Relaxed structures: Ba3CaSe4

In Ba3CaSe4, one Se atom in 16 (next to 5 Ba and 1 Ca) was replaced by S or As. All runs used one cell of 32 atoms, in which the atoms and the lattice relaxed.

Ba3CaSe4 (Cmmm), relaxed in r2SCAN+rVV10:
{"group": "Cmmm", "cell": {"a": 9.126, "b": 12.893, "c": 4.56}, "sites": [["Ba", "2a", 0, 0, 0], ["Ba", "4f", 0.25, 0.25, 0.5], ["Ca", "2b", 0, 0.5, 0], ["Se", "4h", 0.2333, 0.5, 0.5], ["Se", "4i", 0, 0.2592, 0]]}

S substituting for Se (next to 5 Ba and 1 Ca) in Ba3CaSe4 (Cmmm), 1 in 16, relaxed in HSE06:
{"group": "Fmm2", "cell": {"a": 9.135, "b": 18.277, "c": 25.86}, "sites": [["Ba", "4a", 0, 0, 0.0001], ["Ba", "4a", 0, 0, 0.4985], ["Ba", "8c", 0, 0.2493, 0.7503], ["Ba", "16e", 0.2456, 0.1233, 0.3749], ["Ba", "16e", 0.2499, 0.1248, 0.125], ["Ca", "4a", 0, 0, 0.2523], ["Ca", "4a", 0, 0, 0.75], ["Ca", "8c", 0, 0.2496, 0.9996], ["S", "4a", 0, 0, 0.3709], ["Se", "4a", 0, 0, 0.1295], ["Se", "4a", 0, 0, 0.629], ["Se", "4a", 0, 0, 0.8706], ["Se", "8c", 0, 0.2486, 0.8792], ["Se", "8c", 0, 0.25, 0.6206], ["Se", "16e", 0.2492, 0.1167, 0.2502], ["Se", "16e", 0.2494, 0.1328, 0.4998]]}

S substituting for Se (next to 5 Ba and 1 Ca) in Ba3CaSe4 (Cmmm), 1 in 16, relaxed in PBEsol:
{"group": "Fmm2", "cell": {"a": 9.021, "b": 18.043, "c": 25.531}, "sites": [["Ba", "4a", 0, 0, 0.0002], ["Ba", "4a", 0, 0, 0.4984], ["Ba", "8c", 0, 0.2493, 0.7502], ["Ba", "16e", 0.2455, 0.1233, 0.3749], ["Ba", "16e", 0.2499, 0.1249, 0.125], ["Ca", "4a", 0, 0, 0.2522], ["Ca", "4a", 0, 0, 0.75], ["Ca", "8c", 0, 0.2496, 0.9996], ["S", "4a", 0, 0, 0.3707], ["Se", "4a", 0, 0, 0.1298], ["Se", "4a", 0, 0, 0.629], ["Se", "4a", 0, 0, 0.8705], ["Se", "8c", 0, 0.2484, 0.8794], ["Se", "8c", 0, 0.25, 0.6205], ["Se", "16e", 0.2493, 0.1165, 0.2502], ["Se", "16e", 0.2495, 0.133, 0.4998]]}

S substituting for Se (next to 5 Ba and 1 Ca) in Ba3CaSe4 (Cmmm), 1 in 16, relaxed in r2SCAN:
{"group": "Fmm2", "cell": {"a": 9.147, "b": 18.307, "c": 25.896}, "sites": [["Ba", "4a", 0, 0, 0.0001], ["Ba", "4a", 0, 0, 0.4985], ["Ba", "8c", 0, 0.2494, 0.7502], ["Ba", "16e", 0.2457, 0.1233, 0.3749], ["Ba", "16e", 0.2499, 0.1249, 0.125], ["Ca", "4a", 0, 0, 0.2522], ["Ca", "4a", 0, 0, 0.75], ["Ca", "8c", 0, 0.2496, 0.9996], ["S", "4a", 0, 0, 0.3706], ["Se", "4a", 0, 0, 0.1298], ["Se", "4a", 0, 0, 0.6292], ["Se", "4a", 0, 0, 0.8704], ["Se", "8c", 0, 0.2486, 0.8795], ["Se", "8c", 0, 0.25, 0.6204], ["Se", "16e", 0.2492, 0.1164, 0.2502], ["Se", "16e", 0.2495, 0.1331, 0.4998]]}

S substituting for Se (next to 5 Ba and 1 Ca) in Ba3CaSe4 (Cmmm), 1 in 16, relaxed in r2SCAN+rVV10:
{"group": "Fmm2", "cell": {"a": 9.095, "b": 18.206, "c": 25.751}, "sites": [["Ba", "4a", 0, 0, 0.0002], ["Ba", "4a", 0, 0, 0.4985], ["Ba", "8c", 0, 0.2494, 0.7502], ["Ba", "16e", 0.2456, 0.1233, 0.3749], ["Ba", "16e", 0.2499, 0.1249, 0.125], ["Ca", "4a", 0, 0, 0.2521], ["Ca", "4a", 0, 0, 0.75], ["Ca", "8c", 0, 0.2496, 0.9996], ["S", "4a", 0, 0, 0.3705], ["Se", "4a", 0, 0, 0.1299], ["Se", "4a", 0, 0, 0.6292], ["Se", "4a", 0, 0, 0.8704], ["Se", "8c", 0, 0.2485, 0.8795], ["Se", "8c", 0, 0.25, 0.6204], ["Se", "16e", 0.2492, 0.1163, 0.2502], ["Se", "16e", 0.2495, 0.1333, 0.4998]]}

As substituting for Se (next to 5 Ba and 1 Ca) in Ba3CaSe4 (Cmmm), 1 in 16, spin-polarized, relaxed in HSE06:
{"group": "Fmm2", "cell": {"a": 9.134, "b": 18.408, "c": 25.937}, "sites": [["As", "4a", 0, 0, 0.369], ["Ba", "4a", 0, 0, 0.5011], ["Ba", "4a", 0, 0, 0.9999], ["Ba", "8c", 0, 0.2495, 0.2497], ["Ba", "16e", 0.2495, 0.1265, 0.8751], ["Ba", "16e", 0.2498, 0.125, 0.6251], ["Ca", "4a", 0, 0, 0.2487], ["Ca", "4a", 0, 0, 0.7499], ["Ca", "8c", 0, 0.25, 0.0005], ["Se", "4a", 0, 0, 0.129], ["Se", "4a", 0, 0, 0.6298], ["Se", "4a", 0, 0, 0.8709], ["Se", "8c", 0, 0.2495, 0.8795], ["Se", "8c", 0, 0.2499, 0.1207], ["Se", "16e", 0.2486, 0.1174, 0.7499], ["Se", "16e", 0.2496, 0.1331, 0.0001]]}

As substituting for Se (next to 5 Ba and 1 Ca) in Ba3CaSe4 (Cmmm), 1 in 16, spin-polarized, relaxed in PBEsol:
{"group": "Fmm2", "cell": {"a": 9.051, "b": 18.077, "c": 25.615}, "sites": [["As", "4a", 0, 0, 0.6305], ["Ba", "4a", 0, 0, 0.4991], ["Ba", "4a", 0, 0, 0], ["Ba", "8c", 0, 0.2494, 0.7504], ["Ba", "16e", 0.2482, 0.1255, 0.125], ["Ba", "16e", 0.2499, 0.125, 0.375], ["Ca", "4a", 0, 0, 0.2502], ["Ca", "4a", 0, 0, 0.7508], ["Ca", "8c", 0, 0.2498, 0.4993], ["Se", "4a", 0, 0, 0.1295], ["Se", "4a", 0, 0, 0.3699], ["Se", "4a", 0, 0, 0.8709], ["Se", "8c", 0, 0.2498, 0.6204], ["Se", "8c", 0, 0.25, 0.8795], ["Se", "16e", 0.2487, 0.1173, 0.2501], ["Se", "16e", 0.2494, 0.1335, 0.9999]]}

As substituting for Se (next to 5 Ba and 1 Ca) in Ba3CaSe4 (Cmmm), 1 in 16, spin-polarized, relaxed in r2SCAN:
{"group": "Fmm2", "cell": {"a": 9.143, "b": 18.426, "c": 25.974}, "sites": [["As", "4a", 0, 0, 0.3688], ["Ba", "4a", 0, 0, 0.5011], ["Ba", "4a", 0, 0, 0], ["Ba", "8c", 0, 0.2495, 0.2497], ["Ba", "16e", 0.2497, 0.1263, 0.8751], ["Ba", "16e", 0.2499, 0.125, 0.6251], ["Ca", "4a", 0, 0, 0.2488], ["Ca", "4a", 0, 0, 0.7499], ["Ca", "8c", 0, 0.25, 0.0005], ["Se", "4a", 0, 0, 0.129], ["Se", "4a", 0, 0, 0.63], ["Se", "4a", 0, 0, 0.8707], ["Se", "8c", 0, 0.2494, 0.8797], ["Se", "8c", 0, 0.2499, 0.1205], ["Se", "16e", 0.2486, 0.1171, 0.7499], ["Se", "16e", 0.2496, 0.1335, 0.0001]]}

As substituting for Se (next to 5 Ba and 1 Ca) in Ba3CaSe4 (Cmmm), 1 in 16, spin-polarized, relaxed in r2SCAN+rVV10:
{"group": "Fmm2", "cell": {"a": 9.092, "b": 18.324, "c": 25.834}, "sites": [["As", "4a", 0, 0, 0.3689], ["Ba", "4a", 0, 0, 0.5012], ["Ba", "4a", 0, 0, 0], ["Ba", "8c", 0, 0.2495, 0.2498], ["Ba", "16e", 0.2498, 0.1262, 0.8751], ["Ba", "16e", 0.2498, 0.1251, 0.6251], ["Ca", "4a", 0, 0, 0.2487], ["Ca", "4a", 0, 0, 0.7499], ["Ca", "8c", 0, 0.25, 0.0005], ["Se", "4a", 0, 0, 0.1291], ["Se", "4a", 0, 0, 0.6301], ["Se", "4a", 0, 0, 0.8706], ["Se", "8c", 0, 0.2494, 0.8797], ["Se", "8c", 0, 0.2499, 0.1205], ["Se", "16e", 0.2486, 0.1169, 0.7499], ["Se", "16e", 0.2496, 0.1336, 0.0001]]}
